Relaxed structures: AlSc4N5

The amount of Si in AlSc4N5 was varied, by putting it in place of one N atom (site 1 of 3) in cells of 30 and 10 atoms. In each cell the atoms and the lattice relaxed.

Si substituting for N (site 1 of 3) in AlSc4N5 (R-3m), 6.67% Si, relaxed in r2SCAN (VASP) (doubtful: the cells may differ in a second way, such as a distortion that only some of them made, so their differences needn't come from the stated change):
30
Lattice="5.5487 -0.0249 0.0355 2.7959 -4.8161 0.2068 -1.0006 -1.0927 -12.9226" pbc="T T T"
Al 1.889 -2.947 -12.678
N 2.539 -4.753 -11.888
N 5.633 -3.202 -11.464
N 2.803 -1.641 -11.49
Sc 0.942 -1.547 -10.331
Sc 3.761 -3.087 -10.228
Sc 6.438 -4.754 -10.12
N 1.853 -3.085 -8.991
N 4.628 -1.496 -9.03
N 4.619 -4.698 -8.911
Sc 2.755 -1.441 -7.704
Sc 2.776 -4.639 -7.614
Sc 5.545 -3.046 -7.627
N 3.685 -2.988 -6.356
N 0.906 -1.379 -6.439
N 6.461 -4.607 -6.277
Sc 1.826 -2.946 -5.1
Sc 4.598 -1.343 -5.147
Sc 4.607 -4.541 -5.01
N 2.738 -1.277 -3.777
N 2.741 -4.495 -3.69
N 5.53 -2.903 -3.722
Sc 0.876 -1.229 -2.641
Sc 3.651 -2.814 -2.509
Sc 6.473 -4.446 -2.422
N 1.912 -2.912 -1.136
N 4.637 -1.296 -1.122
Si 4.581 -4.441 -0.327
Al 5.873 -2.418 -0.191
Al 7.532 -4.561 0.177

Si substituting for N (site 1 of 3) in AlSc4N5 (R-3m), 6.67% Si, relaxed in PBEsol (VASP) (doubtful: the cells may differ in a second way, such as a distortion that only some of them made, so their differences needn't come from the stated change):
30
Lattice="5.5091 -0.0215 0.0367 2.7732 -4.7831 0.2026 -0.9975 -1.0958 -12.8341" pbc="T T T"
Al 1.893 -2.941 -12.597
N 2.544 -4.722 -11.784
N 5.591 -3.182 -11.375
N 2.776 -1.62 -11.405
Sc 0.931 -1.54 -10.252
Sc 3.728 -3.075 -10.15
Sc 6.39 -4.725 -10.042
N 4.591 -1.49 -8.963
N 1.838 -3.066 -8.927
N 4.583 -4.668 -8.846
Sc 2.751 -4.612 -7.561
Sc 5.501 -3.029 -7.572
Sc 2.733 -1.435 -7.648
N 0.896 -1.375 -6.396
N 3.655 -2.972 -6.313
N 6.409 -4.578 -6.234
Sc 1.808 -2.934 -5.07
Sc 4.562 -1.337 -5.115
Sc 4.568 -4.516 -4.98
N 2.714 -1.276 -3.757
N 2.716 -4.472 -3.672
N 5.486 -2.885 -3.702
Sc 0.863 -1.235 -2.634
Sc 3.617 -2.798 -2.508
Sc 6.423 -4.422 -2.411
N 1.9 -2.894 -1.142
N 4.573 -1.287 -1.13
Si 4.543 -4.427 -0.325
Al 5.818 -2.387 -0.189
Al 7.483 -4.511 0.17

Si substituting for N (site 1 of 3) in AlSc4N5 (R-3m), 20% Si, relaxed in r2SCAN (VASP):
10
Lattice="0 -3.1493 0 2.7274 -1.5747 -0.0001 -1.8179 0 14.3273" pbc="T T T"
Al 0 -3.149 0.724
N 0.909 -1.575 1.663
Sc 1.818 -3.149 3.158
N 0 -3.149 4.346
Sc 0.909 -1.575 5.734
N 1.818 -3.149 7.005
Sc 0 -3.149 8.289
N 0.909 -1.575 9.675
Sc -0.909 -1.575 10.835
Si 0 -3.149 13.043

Si substituting for N (site 1 of 3) in AlSc4N5 (R-3m), 20% Si, relaxed in PBEsol (VASP):
10
Lattice="0 -3.1258 0 2.7071 -1.5629 -0.0001 -1.8043 0 14.2614" pbc="T T T"
Al 0 -3.126 0.737
N 0.902 -1.563 1.672
Sc 1.805 -3.126 3.158
N 0 -3.126 4.335
Sc 0.903 -1.563 5.71
N 1.805 -3.126 6.972
Sc 0 -3.126 8.24
N 0.903 -1.563 9.621
Sc -0.902 -1.563 10.763
Si 0 -3.126 12.968
